Relaxed structures: Sc4Bi2O

Films of Sc4Bi2O with (100) faces were cut to different thicknesses. Each has the bulk's composition, and bare surfaces. Indices refer to the conventional cell of the ordered crystal (I4/mmm). The in-plane lattice was held at the bulk's, and all atoms relaxed.

Sc4Bi2O (I4/mmm), relaxed in r2SCAN (doubtful: it relaxed to a cell whose proportions differ from the given one's by over 8%):
{"group": "I4/mmm", "cell": {"a": 4.218, "c": 16.608}, "sites": [["Bi", "4e", 0, 0, 0.362], ["O", "2a", 0, 0, 0], ["Sc", "4c", 0, 0.5, 0], ["Sc", "4e", 0, 0, 0.1816]]}

The (100) surface of Sc4Bi2O (I4/mmm), 4.3 Å film, relaxed in PBEsol:
14
Lattice="15.4054 0 0 0 4.2812 0 0 0 15.1406" pbc="T T F"
Sc 0 0 6.13
Bi 2.195 2.141 6.153
Bi 13.211 2.141 6.153
Sc 7.703 0 6.701
O 7.703 2.141 6.794
Sc 5.403 2.141 6.882
Sc 10.002 2.141 6.882
O 0 0 8.347
Sc 2.3 0 8.259
Sc 13.106 0 8.259
Sc 0 2.141 8.439
Bi 5.508 0 8.988
Bi 9.897 0 8.988
Sc 7.703 2.141 9.011

The (100) surface of Sc4Bi2O (I4/mmm), 4.3 Å film, relaxed in r2SCAN:
14
Lattice="16.6075 0 0 0 4.218 0 0 0 15.1406" pbc="T T F"
Sc 0 0 6.311
Bi 2.258 2.109 6.281
Bi 14.35 2.109 6.281
Sc 8.304 0 6.434
Sc 5.808 2.109 6.725
O 8.304 2.109 6.729
Sc 10.799 2.109 6.725
O 0 0 8.412
Sc 2.495 0 8.415
Sc 14.112 0 8.415
Sc 0 2.109 8.706
Sc 8.304 2.109 8.83
Bi 6.046 0 8.86
Bi 10.561 0 8.86

The (100) surface of Sc4Bi2O (I4/mmm), 6.4 Å film, relaxed in PBEsol:
21
Lattice="15.4054 0 0 0 4.2812 0 0 0 17.2812" pbc="T T F"
Sc 7.703 0 6.372
O 7.703 2.141 6.358
Sc 0 0 6.522
Bi 2.234 2.141 6.453
Bi 13.171 2.141 6.453
Sc 5.43 2.141 6.567
Sc 9.976 2.141 6.567
O 0 0 8.641
Sc 2.533 0 8.641
Bi 5.544 0 8.641
Bi 9.861 0 8.641
Sc 12.873 0 8.641
Sc 0 2.141 8.641
Sc 7.703 2.141 8.641
Sc 5.43 2.141 10.714
Sc 9.976 2.141 10.714
Sc 0 0 10.76
Bi 2.234 2.141 10.828
Bi 13.171 2.141 10.828
Sc 7.703 0 10.91
O 7.703 2.141 10.923

The (100) surface of Sc4Bi2O (I4/mmm), 8.6 Å film, relaxed in PBEsol:
28
Lattice="15.4054 0 0 0 4.2812 0 0 0 19.4218" pbc="T T F"
Sc 0 0 6.24
Bi 2.237 2.141 6.188
Bi 13.168 2.141 6.188
Sc 7.703 0 6.676
O 7.703 2.141 6.729
Sc 5.261 2.141 6.86
Sc 10.145 2.141 6.86
O 0 0 8.329
Sc 2.525 0 8.4
Sc 12.88 0 8.4
Sc 0 2.141 8.363
Bi 5.479 0 8.899
Bi 9.926 0 8.899
Sc 7.703 2.141 8.927
Sc 0 0 10.495
Bi 2.223 2.141 10.523
Bi 13.182 2.141 10.523
Sc 5.177 2.141 11.022
Sc 10.228 2.141 11.022
Sc 7.703 0 11.059
O 7.703 2.141 11.093
Sc 2.442 0 12.562
Sc 12.963 0 12.562
O 0 0 12.693
Sc 0 2.141 12.745
Bi 5.466 0 13.234
Bi 9.94 0 13.234
Sc 7.703 2.141 13.182

The (100) surface of Sc4Bi2O (I4/mmm), 8.6 Å film, relaxed in r2SCAN:
28
Lattice="16.6075 0 0 0 4.218 0 0 0 19.4218" pbc="T T F"
Sc 0 0 6.436
Sc 8.304 0 6.404
Bi 2.271 2.109 6.353
Bi 14.336 2.109 6.353
O 8.304 2.109 6.649
Sc 5.291 2.109 6.801
Sc 11.316 2.109 6.801
O 0 0 8.531
Sc 0 2.109 8.53
Sc 2.933 0 8.557
Sc 13.674 0 8.557
Sc 8.304 2.109 8.722
Bi 5.997 0 8.768
Bi 10.611 0 8.768
Sc 0 0 10.699
Bi 2.307 2.109 10.654
Bi 14.3 2.109 10.654
Sc 8.304 0 10.892
Sc 5.371 2.109 10.865
O 8.304 2.109 10.891
Sc 11.237 2.109 10.865
Sc 3.012 0 12.621
Sc 13.595 0 12.621
O 0 0 12.773
Sc 0 2.109 13.018
Sc 8.304 2.109 12.986
Bi 6.032 0 13.069
Bi 10.575 0 13.069

The (100) surface of Sc4Bi2O (I4/mmm), 10.7 Å film, relaxed in PBEsol:
35
Lattice="15.4054 0 0 0 4.2812 0 0 0 21.5624" pbc="T T F"
Sc 7.703 0 6.434
Bi 2.197 2.141 6.424
Bi 13.209 2.141 6.424
Sc 0 0 6.493
O 7.703 2.141 6.467
Sc 5.287 2.141 6.648
Sc 10.119 2.141 6.648
O 0 0 8.593
Sc 2.51 0 8.609
Bi 5.484 0 8.647
Bi 9.921 0 8.647
Sc 12.896 0 8.609
Sc 0 2.141 8.69
Sc 7.703 2.141 8.654
Sc 0 0 10.781
Sc 7.703 0 10.781
Bi 2.266 2.141 10.781
Sc 5.276 2.141 10.781
O 7.703 2.141 10.781
Sc 10.13 2.141 10.781
Bi 13.14 2.141 10.781
Bi 5.484 0 12.915
Bi 9.921 0 12.915
Sc 0 2.141 12.872
Sc 7.703 2.141 12.908
O 0 0 12.969
Sc 2.51 0 12.953
Sc 12.896 0 12.953
Sc 5.287 2.141 14.915
Sc 10.119 2.141 14.915
Sc 0 0 15.069
Sc 7.703 0 15.128
Bi 2.197 2.141 15.138
O 7.703 2.141 15.096
Bi 13.209 2.141 15.138

The (100) surface of Sc4Bi2O (I4/mmm), 10.7 Å film, relaxed in r2SCAN:
35
Lattice="16.6075 0 0 0 4.218 0 0 0 21.5624" pbc="T T F"
Sc 8.304 0 6.315
Bi 2.244 2.109 6.475
Bi 14.363 2.109 6.475
Sc 0 0 6.554
O 8.304 2.109 6.561
Sc 5.252 2.109 6.792
Sc 11.356 2.109 6.792
O 0 0 8.629
Sc 8.304 2.109 8.628
Sc 2.976 0 8.655
Bi 6.011 0 8.701
Bi 10.596 0 8.701
Sc 13.632 0 8.655
Sc 0 2.109 8.704
Sc 0 0 10.781
Sc 8.304 0 10.781
Bi 2.313 2.109 10.781
Sc 5.337 2.109 10.781
O 8.304 2.109 10.781
Sc 11.271 2.109 10.781
Bi 14.295 2.109 10.781
O 0 0 12.933
Sc 2.976 0 12.907
Bi 6.011 0 12.862
Bi 10.596 0 12.862
Sc 13.632 0 12.907
Sc 0 2.109 12.859
Sc 8.304 2.109 12.935
Sc 5.252 2.109 14.771
Sc 11.356 2.109 14.771
Sc 0 0 15.008
O 8.304 2.109 15.002
Bi 2.244 2.109 15.088
Bi 14.363 2.109 15.088
Sc 8.304 0 15.247
